Computed properties of Li4Ga4S4TeSe3 (P1)

Li4Ga4S4TeSe3 was modelled from CuGaSTe (Cc) by replacing Cu by Li, then replacing 75% of the Te by Se in an ordered pattern.

The DFT code relaxed the cell in HSE06, with the DFT code's soft PAW datasets, plane waves to 420 eV, Gaussian smearing of 0.02 eV. A copy was also relaxed with r2SCAN and the machine-learned potential PET-OMat-S.

Computing times, on virtual CPUs of a shared AMD EPYC server
Method | k-points | One run
HSE06 | 4×4×3 | 1.7 min on 4 CPUs
r2SCAN | 4×4×3 | 2.7 min on 1 CPU
r2SCAN+SOC | 4×4×3 | 2.6 min on 4 CPUs
B3LYP+SOC | 2×2×2 | 2.2 min on 4 CPUs
PET-OMat-S | n/a | under 1 s on 1 CPU
One run is the wall time to compute the 16-atom cell from scratch, at fixed geometry with those k-points, plus any analysis of its bands, orbitals and charges, which differs between methods.

Spin-orbit coupling is left out of the properties listed below, though the crystal holds Te. The formation energy's elemental references include the S8 molecule.

The crystal is triclinic (P1). Its primitive cell in POSCAR format:
Li4Ga4S4TeSe3
1.0
-0.1274 -4.1206 -5.3549
-0.0878 4.0742 -5.3206
8.1888 0.04 0.0422
S Li Ga Se Te
4 4 4 3 1
Direct
0.991 0.7612 0.5142
0.4872 0.2618 0.018
0.5226 0.7346 0.261
0.0113 0.232 0.7683
0.3616 0.6712 0.5124
0.8599 0.1323 0.0137
0.375 0.1025 0.2449
0.8881 0.6117 0.7639
0.876 0.6284 0.2798
0.3626 0.1291 0.7897
0.3831 0.6155 0.0326
0.8894 0.1167 0.5295
0.4928 0.7586 0.7924
0.9922 0.2562 0.2837
0.014 0.7387 0.0374
0.4962 0.2524 0.5267

Property | HSE06 | r2SCAN | PET-OMat-S
Band gap (eV) | 3.28 | 2.80 | n/a
Formation energy (eV/atom) | −1.054 | −1.082 | −0.929
Volume per atom (Å³) | 22.38 | 22.35 | 22.92
Bulk modulus (GPa) | n/a | n/a | 38

In HSE06 the gap is direct in this ordered cell.

At 0 K, PET-OMat-S finds no imaginary vibration in a supercell of 64 atoms. Its HSE06 energy of mixing from LiGaSTe and LiGaSSe in the Cc structure is +5 meV/atom.